PNO2Cl6 (C2/m)

This crystal was modelled from PNO2F6 (C2/m) by replacing F by Cl.

How was it computed?
We optimised the atoms and lattice with plane-wave rev-vdW-DF2 in VASP, keeping the symmetry. We then ran the hybrid HSE06+D3(BJ) (VASP), r2SCAN+D3(BJ) (GPAW) and mBEEF (VASP) on the result.

Computing times, on virtual CPUs of a shared Intel Xeon server
Method | k-points | One run
rev-vdW-DF2 (VASP) | 5×5×4 | not given
r2SCAN+D3(BJ) (GPAW) | 5×5×4 | 20 min on 8 CPUs
mBEEF (VASP) | 5×5×4 | not given
HSE06+D3(BJ) (VASP) | 3×3×3 | not given
One run is the wall time to compute the 10-atom cell from scratch, at fixed geometry with those k-points, plus any analysis of its bands, orbitals and charges, which differs between methods.

A machine-learned potential finds that this structure, once disturbed, distorts and gains at least 48 meV per atom. The formation energy's elemental references include orthorhombic P. mBEEF is a meta-GGA that was fitted to molecules, solids and adsorption together. mBEEF typically makes a semiconductor's gap 0.5 eV too narrow.

Where are the atoms?
data_PNO2Cl6
_symmetry_space_group_name_H-M 'C2/m'
_symmetry_Int_Tables_number 12
_cell_length_a 10.917
_cell_length_b 6.644
_cell_length_c 5.883
_cell_angle_alpha 90
_cell_angle_beta 100.99
_cell_angle_gamma 90
loop_
_atom_site_label
_atom_site_fract_x
_atom_site_fract_y
_atom_site_fract_z
N1 0 0.5 0.5
O1 0.4078 0 0.3683
Cl1 0.1103 0 0.7344
Cl2 0.1225 0.2316 0.1821
P1 0 0 0

P has 6 Cl at 2.15 to 2.18 Å.

What does the calculation predict?
Property | Method and value
Band gap (eV) | rev-vdW-DF2 gives 0.72, HSE06+D3(BJ) gives 2.08, r2SCAN+D3(BJ) gives 1.03, mBEEF gives 0.99
Formation energy (eV/atom) | rev-vdW-DF2 gives −0.433
Volume per atom (Å³) | rev-vdW-DF2 gives 20.94

In rev-vdW-DF2 the gap is nearly direct; the valence edge is mainly Cl p; the conduction edge is mainly O p and N p. In Quantum ESPRESSO, rev-vdW-DF2 gives a band gap of 0.83 eV.